Monoclinic Hf3Zr3N6S2O from first principles

This crystal was derived from HfZrN2O (Cm; itself made from Zr2N2O by substitution) by replacing 66.7% of the O by S in an ordered pattern.

Method
The geometry is from r2SCAN (VASP, 520 eV cutoff) under symmetry constraints. Values from PBEsol (VASP) and the machine-learned potential MACE-MPA-0+D3(BJ) follow a separate relaxation.

Computing times, on virtual CPUs of a shared Intel Xeon server
Method | k-points | One run
r2SCAN (VASP) | 7×7×3 | 3.5 min on 4 CPUs
PBEsol (VASP) | 7×7×3 | 3.6 min on 2 CPUs
MACE-MPA-0+D3(BJ) | n/a | under 1 s on 1 CPU
One run is the wall time to compute the 15-atom cell from scratch, at fixed geometry with those k-points, plus any analysis of its bands, orbitals and charges, which differs between methods.

The formation energy's elemental references include the S8 molecule.

Structure
Monoclinic, Cm (No. 8), with a = 14.026 Å, b = 3.428 Å, c = 8.543 Å, β = 99.5°
N 2a (0.4558, 0, 0.343), 2a (0.8292, 0, 0.041), 2a (0.8890, 0, 0.704), 2a (0.1118, 0, 0.287), 2a (0.1794, 0, 0.980), 2a (0.5339, 0, 0.643)
O 2a (0.7846, 0, 0.363)
S 2a (0.2063, 0, 0.635), 2a (0.5053, 0, 0.999)
Zr 2a (0.3761, 0, 0.537), 2a (0.3151, 0, 0.897), 2a (0.6134, 0, 0.445)
Hf 2a (0.9561, 0, 0.211), 2a (0.6981, 0, 0.132), 2a (0.0458, 0, 0.781)

Properties
Property | r2SCAN | PBEsol | MACE-MPA-0+D3(BJ)
Band gap (eV) | 1.57 | 1.11 | n/a
Formation energy (eV/atom) | −2.038 | −1.887 | −1.881
Volume per atom (Å³) | 13.50 | 13.18 | 13.29
Bulk modulus (GPa) | n/a | n/a | 168

In r2SCAN the gap is indirect; the valence edge is mainly N p and S p; the conduction edge is mainly Zr d and Hf d. mBJ in the program VASP has no result, as it failed a test of convergence.

Stability
At 0 K, MACE-MPA-0+D3(BJ) finds no imaginary vibration in a supercell of 60 atoms. Its r2SCAN energy of mixing from HfZrN2O and HfZrN2S in the Cm structure is +53 meV/atom.